Relaxed structures: Ca9Ag18CdGa17

A second Cd atom was put on Ga sites at different distances from the first, in Cd-doped CaAg2Ga2. All runs used one cell of 45 atoms, in which the atoms and the lattice relaxed.

Ca9Ag18CdGa17 (I4mm), relaxed in r2SCAN:
{"group": "I4mm", "cell": {"a": 13.232, "c": 10.634}, "sites": [["Ag", "4b", 0, 0.5, 0.4151], ["Ag", "8d", 0, 0.168, 0.9153], ["Ag", "8d", 0, 0.1768, 0.4255], ["Ag", "16e", 0.1664, 0.3334, 0.4157], ["Ca", "2a", 0, 0, 0.6652], ["Ca", "8c", 0.1688, 0.1688, 0.164], ["Ca", "8d", 0, 0.334, 0.6683], ["Cd", "2a", 0, 0, 0.2883], ["Ga", "2a", 0, 0, 0.0432], ["Ga", "8c", 0.1666, 0.1666, 0.7835], ["Ga", "8c", 0.1678, 0.1678, 0.5516], ["Ga", "8d", 0, 0.3337, 0.0488], ["Ga", "8d", 0, 0.3343, 0.2799]]}

Ca9Ag18CdGa17 (I4mm), relaxed in PBEsol:
{"group": "I4mm", "cell": {"a": 13.082, "c": 10.597}, "sites": [["Ag", "4b", 0, 0.5, 0.4155], ["Ag", "8d", 0, 0.1687, 0.9146], ["Ag", "8d", 0, 0.1748, 0.4251], ["Ag", "16e", 0.1663, 0.3336, 0.4161], ["Ca", "2a", 0, 0, 0.6658], ["Ca", "8c", 0.1684, 0.1684, 0.1644], ["Ca", "8d", 0, 0.3341, 0.6679], ["Cd", "2a", 0, 0, 0.2837], ["Ga", "2a", 0, 0, 0.0406], ["Ga", "8c", 0.167, 0.167, 0.7835], ["Ga", "8c", 0.168, 0.168, 0.5516], ["Ga", "8d", 0, 0.3338, 0.281], ["Ga", "8d", 0, 0.3338, 0.0495]]}

Ca9Ag18Cd2Ga16 (I4mm), close pair, relaxed in r2SCAN:
{"group": "I4mm", "cell": {"a": 13.198, "c": 10.781}, "sites": [["Ag", "4b", 0, 0.5, 0.4164], ["Ag", "8d", 0, 0.1777, 0.4272], ["Ag", "8d", 0, 0.1777, 0.9064], ["Ag", "16e", 0.1663, 0.3337, 0.4166], ["Ca", "2a", 0, 0, 0.6666], ["Ca", "8c", 0.1707, 0.1707, 0.1667], ["Ca", "8d", 0, 0.335, 0.6667], ["Cd", "2a", 0, 0, 0.0403], ["Cd", "2a", 0, 0, 0.2933], ["Ga", "8c", 0.1678, 0.1678, 0.7811], ["Ga", "8c", 0.1679, 0.1679, 0.5522], ["Ga", "8d", 0, 0.3338, 0.2807], ["Ga", "8d", 0, 0.3341, 0.0525]]}

Ca9Ag18Cd2Ga16 (I4mm), close pair, relaxed in PBEsol:
{"group": "I4mm", "cell": {"a": 13.033, "c": 10.76}, "sites": [["Ag", "4b", 0, 0.5, 0.4167], ["Ag", "8d", 0, 0.1768, 0.906], ["Ag", "8d", 0, 0.1769, 0.4274], ["Ag", "16e", 0.1661, 0.3339, 0.9166], ["Ca", "2a", 0, 0, 0.6666], ["Ca", "8c", 0.1697, 0.1697, 0.1667], ["Ca", "8d", 0, 0.3351, "2/3"], ["Cd", "2a", 0, 0, 0.0419], ["Cd", "2a", 0, 0, 0.2917], ["Ga", "8c", 0.1682, 0.1682, 0.781], ["Ga", "8c", 0.1683, 0.1683, 0.5523], ["Ga", "8d", 0, 0.3337, 0.0524], ["Ga", "8d", 0, 0.3338, 0.2809]]}

Ca9Ag18Cd2Ga16 (Cm), middle pair, relaxed in r2SCAN:
{"group": "Cm", "cell": {"a": 10.75, "b": 18.758, "c": 10.751, "beta": 119.96}, "sites": [["Ag", "4b", 0, 0.2512, 0.5], ["Ag", "4b", 0, 0.0947, 0.5], ["Ag", "4b", 0.0002, 0.4158, 0.5001], ["Ag", "4b", 0.1675, 0.4162, 0.8358], ["Ag", "4b", 0.1682, 0.2503, 0.8346], ["Ag", "4b", 0.1802, 0.0887, 0.84], ["Ag", "4b", 0.3198, 0.4113, 0.16], ["Ag", "4b", 0.3318, 0.2497, 0.1653], ["Ag", "4b", 0.3323, 0.0838, 0.1643], ["Ca", "2a", 0.0001, 0, 0], ["Ca", "2a", 0.1627, 0.5, 0.3288], ["Ca", "2a", 0.337, 0, 0.6713], ["Ca", "4b", 0.17, 0.1686, 0.3328], ["Ca", "4b", 0.33, 0.3314, 0.6672], ["Ca", "4b", 0.5, 0.1675, 0], ["Cd", "2a", 0.0464, 0, 0.3329], ["Cd", "2a", 0.4537, 0.5, 0.667], ["Ga", "2a", 0.1147, 0.5, 0.9996], ["Ga", "2a", 0.2108, 0.5, 0.6672], ["Ga", "2a", 0.2895, 0, 0.3332], ["Ga", "2a", 0.3853, 0, 0.0006], ["Ga", "4b", 0.048, 0.3337, 0.332], ["Ga", "4b", 0.1138, 0.1666, 0.9991], ["Ga", "4b", 0.223, 0.1695, 0.6674], ["Ga", "4b", 0.277, 0.3305, 0.3326], ["Ga", "4b", 0.3861, 0.3334, 0.0008], ["Ga", "4b", 0.4519, 0.1663, 0.6677]]}

Ca9Ag18Cd2Ga16 (Cm), middle pair, relaxed in PBEsol:
{"group": "Cm", "cell": {"a": 10.766, "b": 18.463, "c": 10.645, "beta": 120.34}, "sites": [["Ag", "4b", 0, 0.0923, 0.5], ["Ag", "4b", 0.0002, 0.415, 0.5], ["Ag", "4b", 0.1666, 0.4155, 0.8362], ["Ag", "4b", 0.1682, 0.2504, 0.8347], ["Ag", "4b", 0.1788, 0.0877, 0.8386], ["Ag", "4b", 0.3213, 0.4123, 0.1615], ["Ag", "4b", 0.3316, 0.2497, 0.1652], ["Ag", "4b", 0.3333, 0.0844, 0.1638], ["Ag", "4b", 0.5, 0.2491, 0.5], ["Ca", "2a", 0, 0, 0], ["Ca", "2a", 0.163, 0.5, 0.3297], ["Ca", "2a", 0.3371, 0, 0.6703], ["Ca", "4b", 0.1695, 0.1684, 0.3327], ["Ca", "4b", 0.3305, 0.3316, 0.6673], ["Ca", "4b", 0.5, 0.1675, 0], ["Cd", "2a", 0.0514, 0, 0.3319], ["Cd", "2a", 0.4486, 0.5, 0.6681], ["Ga", "2a", 0.114, 0.5, 0.9993], ["Ga", "2a", 0.209, 0.5, 0.6678], ["Ga", "2a", 0.2913, 0, 0.3326], ["Ga", "2a", 0.386, 0, 0.0008], ["Ga", "4b", 0.0492, 0.3331, 0.3321], ["Ga", "4b", 0.1134, 0.1664, 0.9984], ["Ga", "4b", 0.2218, 0.1691, 0.6666], ["Ga", "4b", 0.2781, 0.3309, 0.3335], ["Ga", "4b", 0.3866, 0.3336, 0.0016], ["Ga", "4b", 0.4506, 0.1668, 0.6677]]}

Ca9Ag18Cd2Ga16 (C2/m), far pair, relaxed in r2SCAN:
{"group": "C2/m", "cell": {"a": 17.04, "b": 13.175, "c": 10.798, "beta": 129.28}, "sites": [["Ag", "4i", 0.0088, 0, 0.2695], ["Ag", "4i", 0.1569, 0.5, 0.9179], ["Ag", "4i", 0.1651, 0.5, 0.4153], ["Ag", "8j", 0.0003, 0.334, 0.7507], ["Ag", "8j", 0.1663, 0.1762, 0.9055], ["Ag", "8j", 0.1669, 0.1675, 0.4173], ["Ca", "2b", 0, 0.5, 0], ["Ca", "4g", 0, 0.1708, 0], ["Ca", "4i", 0.1676, 0, 0.6705], ["Ca", "8j", 0.1647, 0.3321, 0.6601], ["Cd", "4i", 0.1668, 0, 0.0445], ["Ga", "4i", 0.0001, 0.5, 0.3863], ["Ga", "4i", 0.1677, 0, 0.2868], ["Ga", "8j", 0.0017, 0.1682, 0.3874], ["Ga", "8j", 0.1657, 0.3322, 0.0545], ["Ga", "8j", 0.1667, 0.3336, 0.2837]]}

Ca9Ag18Cd2Ga16 (C2/m), far pair, relaxed in PBEsol:
{"group": "C2/m", "cell": {"a": 16.923, "b": 12.959, "c": 10.804, "beta": 129.64}, "sites": [["Ag", "4i", 0.0058, 0, 0.7663], ["Ag", "4i", 0.1594, 0.5, 0.4195], ["Ag", "4i", 0.1643, 0.5, 0.9145], ["Ag", "8j", 0.0004, 0.3342, 0.2513], ["Ag", "8j", 0.1666, 0.1739, 0.4061], ["Ag", "8j", 0.167, 0.1681, 0.919], ["Ca", "2d", 0, 0.5, 0.5], ["Ca", "4h", 0, 0.1701, 0.5], ["Ca", "4i", 0.1677, 0, 0.1695], ["Ca", "8j", 0.1651, 0.3326, 0.1611], ["Cd", "4i", 0.1669, 0, 0.5505], ["Ga", "4i", 0.0012, 0.5, 0.1151], ["Ga", "4i", 0.1669, 0, 0.7891], ["Ga", "8j", 0.0014, 0.1687, 0.8876], ["Ga", "8j", 0.1655, 0.3311, 0.5539], ["Ga", "8j", 0.1664, 0.3335, 0.7825]]}
